Relaxed structures: CaMgNiGe2

One point defect at a time was put into CaMgNiGe2: Ni vacancy; Mg-on-Ni antisite; O interstitial. The perfect cell has 25 atoms. Its lattice was held, and the atoms relaxed.

CaMgNiGe2 (I-4m2), relaxed in r2SCAN:
{"group": "I-4m2", "cell": {"a": 4.111, "c": 10.942}, "sites": [["Ca", "2a", 0, 0, 0], ["Ge", "4e", 0, 0, 0.3869], ["Mg", "2c", 0, 0.5, 0.25], ["Ni", "2d", 0, 0.5, 0.75]]}

CaMgNiGe2 (I-4m2), relaxed in PBEsol:
{"group": "I-4m2", "cell": {"a": 4.077, "c": 10.923}, "sites": [["Ca", "2a", 0, 0, 0], ["Ge", "4e", 0, 0, 0.3872], ["Mg", "2c", 0, 0.5, 0.25], ["Ni", "2d", 0, 0.5, 0.75]]}

A neutral Ni vacancy in CaMgNiGe2 (I-4m2), 25-atom cell, relaxed in r2SCAN:
{"group": "I-4", "cell": {"a": 9.193, "c": 10.942}, "sites": [["Ca", "2a", 0, 0, 0], ["Ca", "8g", 0.0953, 0.6971, 0.4972], ["Ge", "4e", 0, 0, 0.3852], ["Ge", "8g", 0.1045, 0.7052, 0.1197], ["Ge", "8g", 0.1106, 0.7166, 0.8979], ["Mg", "2c", 0, 0.5, 0.25], ["Mg", "8g", 0.091, 0.2125, 0.748], ["Ni", "8g", 0.0962, 0.1996, 0.2499]]}

A neutral Ni vacancy in CaMgNiGe2 (I-4m2), 25-atom cell, relaxed in PBEsol:
{"group": "I-4", "cell": {"a": 9.117, "c": 10.923}, "sites": [["Ca", "2a", 0, 0, 0], ["Ca", "8g", 0.0946, 0.697, 0.4956], ["Ge", "4e", 0, 0, 0.3849], ["Ge", "8g", 0.1048, 0.7068, 0.1213], ["Ge", "8g", 0.1111, 0.717, 0.8999], ["Mg", "2c", 0, 0.5, 0.25], ["Mg", "8g", 0.0888, 0.2159, 0.7476], ["Ni", "8g", 0.0972, 0.1987, 0.25]]}

A neutral Mg-on-Ni antisite in CaMgNiGe2 (I-4m2), 25-atom cell, relaxed in r2SCAN:
{"group": "I-4", "cell": {"a": 9.193, "c": 10.942}, "sites": [["Ca", "2a", 0, 0, 0], ["Ca", "8g", 0.0983, 0.7, 0.4968], ["Ge", "4e", 0, 0, 0.3889], ["Ge", "8g", 0.102, 0.6977, 0.114], ["Ge", "8g", 0.1077, 0.715, 0.8902], ["Mg", "2c", 0, 0.5, 0.25], ["Mg", "2d", 0, 0.5, 0.75], ["Mg", "8g", 0.1013, 0.193, 0.7499], ["Ni", "8g", 0.096, 0.201, 0.2519]]}

A neutral Mg-on-Ni antisite in CaMgNiGe2 (I-4m2), 25-atom cell, relaxed in PBEsol:
{"group": "I-4", "cell": {"a": 9.117, "c": 10.923}, "sites": [["Ca", "2a", 0, 0, 0], ["Ca", "8g", 0.0976, 0.6997, 0.4971], ["Ge", "4e", 0, 0, 0.3892], ["Ge", "8g", 0.1018, 0.6978, 0.1136], ["Ge", "8g", 0.1086, 0.7166, 0.8908], ["Mg", "2c", 0, 0.5, 0.25], ["Mg", "2d", 0, 0.5, 0.75], ["Mg", "8g", 0.1013, 0.1932, 0.7499], ["Ni", "8g", 0.0961, 0.201, 0.2523]]}

A neutral O interstitial in CaMgNiGe2 (I-4m2), 25-atom cell, relaxed in r2SCAN:
26
Lattice="2.0556 -6.1668 -5.4711 -2.0556 6.1668 -5.4711 6.1668 2.0556 5.4711" pbc="T T T"
Ni 0.059 2.074 -8.251
Mg 2.137 -0.042 -8.218
Ge 0.059 0.052 -6.727
Ge 4.252 0.416 -6.595
Ca 2.112 -2.043 -5.453
Ca 2.049 2.158 -5.45
Ge 4.201 -4.123 -4.257
Ge 0.051 0.04 -4.273
Ge -0.007 4.121 -4.343
Ge 4.167 4.137 -4.284
Ge 4.193 0.056 -4.165
Ni 2.189 3.975 -2.927
Mg 4.172 -2.064 -2.773
Ni 2.109 -0.013 -2.764
Mg 0.072 2.099 -2.775
Ni 6.206 0.054 -2.742
Mg 4.191 2.129 -2.742
O 1.252 5.041 -1.606
Ge 2.089 -2.037 -1.313
Ge 6.24 -2 -1.291
Ge 2.14 1.936 -1.271
Ca 4.188 0.004 -0.061
Ca 0.125 0.078 0.025
Ca 4.138 4.135 -0.044
Mg 6.2 0.037 2.677
Ni 4.14 2.114 2.704

A neutral O interstitial in CaMgNiGe2 (I-4m2), 25-atom cell, relaxed in PBEsol:
26
Lattice="2.0386 -6.1157 -5.4614 -2.0386 6.1157 -5.4614 6.1157 2.0386 5.4614" pbc="T T T"
Mg 2.191 -0.061 -8.185
Ni 0.044 2.07 -8.246
Ge 0.084 0.057 -6.735
Ge 4.214 0.487 -6.545
Ca 2.095 -2.022 -5.444
Ca 2.01 2.144 -5.436
Ge 4.162 -4.104 -4.25
Ge 0.04 0.033 -4.283
Ge -0.014 4.079 -4.33
Ge 4.133 4.097 -4.298
Ge 4.154 0.057 -4.135
Ni 2.162 3.931 -2.953
Mg 4.118 -2.062 -2.763
Ni 2.08 -0.017 -2.767
Mg 0.07 2.067 -2.773
Ni 6.17 0.061 -2.738
Mg 4.157 2.128 -2.73
O 1.339 4.969 -1.549
Ge 2.042 -2.015 -1.311
Ge 6.182 -1.981 -1.296
Ge 2.117 1.908 -1.268
Ca 4.153 -0.002 -0.078
Ca 4.066 4.111 -0.06
Ca 0.136 0.08 0.052
Mg 6.103 0.03 2.668
Ni 4.112 2.106 2.675
